Relaxed structures: SnO

The amount of Sb in strained SnO was varied, by putting it in place of one Sn atom in cells of 32, 16 and 8 atoms. In each cell the atoms and the lattice normal to the strained plane relaxed.

SnO (P4/nmm), under +0.5% of biaxial strain in the (001) plane, relaxed in PBE+D3(BJ) (Quantum ESPRESSO):
{"group": "P4/nmm", "origin": 2, "cell": {"a": 3.857, "c": 4.721}, "sites": [["O", "2a", 0.25, 0.75, 0], ["Sn", "2c", 0.25, 0.25, 0.2442]]}

SnO (P4/nmm), under +0.5% of biaxial strain in the (001) plane, relaxed in LDA (GPAW):
{"group": "P4/nmm", "origin": 2, "cell": {"a": 3.857, "c": 4.539}, "sites": [["O", "2a", 0.25, 0.75, 0], ["Sn", "2c", 0.25, 0.25, 0.2438]]}

Sb substituting for Sn in SnO (P4/nmm), under +0.5% of biaxial strain in the (001) plane, 6.25% Sb, relaxed in PBE+D3(BJ) (Quantum ESPRESSO):
{"group": "I4mm", "cell": {"a": 10.909, "c": 9.28}, "sites": [["O", "8c", 0.1217, 0.1217, 0.873], ["O", "8c", 0.1246, 0.1246, 0.3734], ["O", "16e", 0.1257, 0.3743, 0.3757], ["Sb", "2a", 0, 0, 0.7633], ["Sn", "2a", 0, 0, 0.2468], ["Sn", "4b", 0, 0.5, 0.2501], ["Sn", "8c", 0.2482, 0.2482, 0.2476], ["Sn", "8d", 0, 0.249, 0.4998], ["Sn", "8d", 0, 0.2535, 0.0022]]}

Sb substituting for Sn in SnO (P4/nmm), under +0.5% of biaxial strain in the (001) plane, 12.5% Sb, relaxed in PBE+D3(BJ) (Quantum ESPRESSO):
{"group": "I4mm", "cell": {"a": 7.714, "c": 9.194}, "sites": [["O", "8d", 0, 0.2426, 0.0024], ["O", "8d", 0, 0.253, 0.4994], ["Sb", "2a", 0, 0, 0.1159], ["Sn", "2a", 0, 0, 0.6291], ["Sn", "4b", 0, 0.5, 0.1316], ["Sn", "8c", 0.2477, 0.2477, 0.3711]]}

Sb substituting for Sn in SnO (P4/nmm), under +0.5% of biaxial strain in the (001) plane, 25% Sb, relaxed in PBE+D3(BJ) (Quantum ESPRESSO):
{"group": "I4mm", "cell": {"a": 5.454, "c": 9.06}, "sites": [["O", "8c", 0.2459, 0.2459, 0.2516], ["Sb", "2a", 0, 0, 0.3759], ["Sn", "2a", 0, 0, 0.8833], ["Sn", "4b", 0, 0.5, 0.1172]]}

Sb substituting for Sn in SnO (P4/nmm), under +0.5% of biaxial strain in the (001) plane, 25% Sb, relaxed in LDA (GPAW):
{"group": "I4mm", "cell": {"a": 5.454, "c": 8.768}, "sites": [["O", "8c", 0.2459, 0.2459, 0.2522], ["Sb", "2a", 0, 0, 0.3711], ["Sn", "2a", 0, 0, 0.8824], ["Sn", "4b", 0, 0.5, 0.1189]]}
